Relaxed structures: HgZnSiSe4

In HgZnSiSe4, one Si atom in 5 was replaced by Al, Ge or Bi. All runs used one cell of 35 atoms, in which the atoms and the lattice relaxed.

HgZnSiSe4 (I-4), relaxed in PBEsol (GPAW):
{"group": "I-4", "cell": {"a": 5.435, "c": 11.498}, "sites": [["Hg", "2c", 0, 0.5, 0.25], ["Se", "8g", 0.1996, 0.2714, 0.6217], ["Si", "2b", 0, 0, 0.5], ["Zn", "2a", 0, 0, 0]]}

Al substituting for Si in HgZnSiSe4 (I-4), 1 in 5, relaxed in PBEsol (GPAW):
{"group": "I-4", "cell": {"a": 12.101, "c": 11.648}, "sites": [["Al", "2b", 0, 0, 0.5], ["Hg", "2d", 0, 0.5, 0.75], ["Hg", "8g", 0.0967, 0.7991, 0.2532], ["Se", "8g", 0.0321, 0.6319, 0.1199], ["Se", "8g", 0.0335, 0.1652, 0.8787], ["Se", "8g", 0.0653, 0.669, 0.6207], ["Se", "8g", 0.0736, 0.1399, 0.3746], ["Se", "8g", 0.2307, 0.7639, 0.8793], ["Si", "8g", 0.1018, 0.299, 0], ["Zn", "2a", 0, 0, 0], ["Zn", "8g", 0.0999, 0.3002, 0.4971]]}

Ge substituting for Si in HgZnSiSe4 (I-4), 1 in 5, relaxed in PBEsol (GPAW):
{"group": "I-4", "cell": {"a": 12.177, "c": 11.507}, "sites": [["Ge", "2b", 0, 0, 0.5], ["Hg", "2d", 0, 0.5, 0.75], ["Hg", "8g", 0.1001, 0.7992, 0.2502], ["Se", "8g", 0.0323, 0.1658, 0.8784], ["Se", "8g", 0.0327, 0.6314, 0.1216], ["Se", "8g", 0.0656, 0.6684, 0.6213], ["Se", "8g", 0.0717, 0.1385, 0.3736], ["Se", "8g", 0.2311, 0.765, 0.8787], ["Si", "8g", 0.1007, 0.2997, 0], ["Zn", "2a", 0, 0, 0], ["Zn", "8g", 0.0997, 0.3015, 0.4988]]}

Bi substituting for Si in HgZnSiSe4 (I-4), 1 in 5, spin-polarized, relaxed in PBEsol (GPAW):
{"group": "I-4", "cell": {"a": 12.263, "c": 11.587}, "sites": [["Bi", "2b", 0, 0, 0.5], ["Hg", "2d", 0, 0.5, 0.75], ["Hg", "8g", 0.1016, 0.7952, 0.2496], ["Se", "8g", 0.0266, 0.6317, 0.1198], ["Se", "8g", 0.0358, 0.1647, 0.8789], ["Se", "8g", 0.0652, 0.6681, 0.6211], ["Se", "8g", 0.0808, 0.1582, 0.3579], ["Se", "8g", 0.2307, 0.7611, 0.8814], ["Si", "8g", 0.1041, 0.2982, 0.999], ["Zn", "2a", 0, 0, 0], ["Zn", "8g", 0.0978, 0.3085, 0.4959]]}
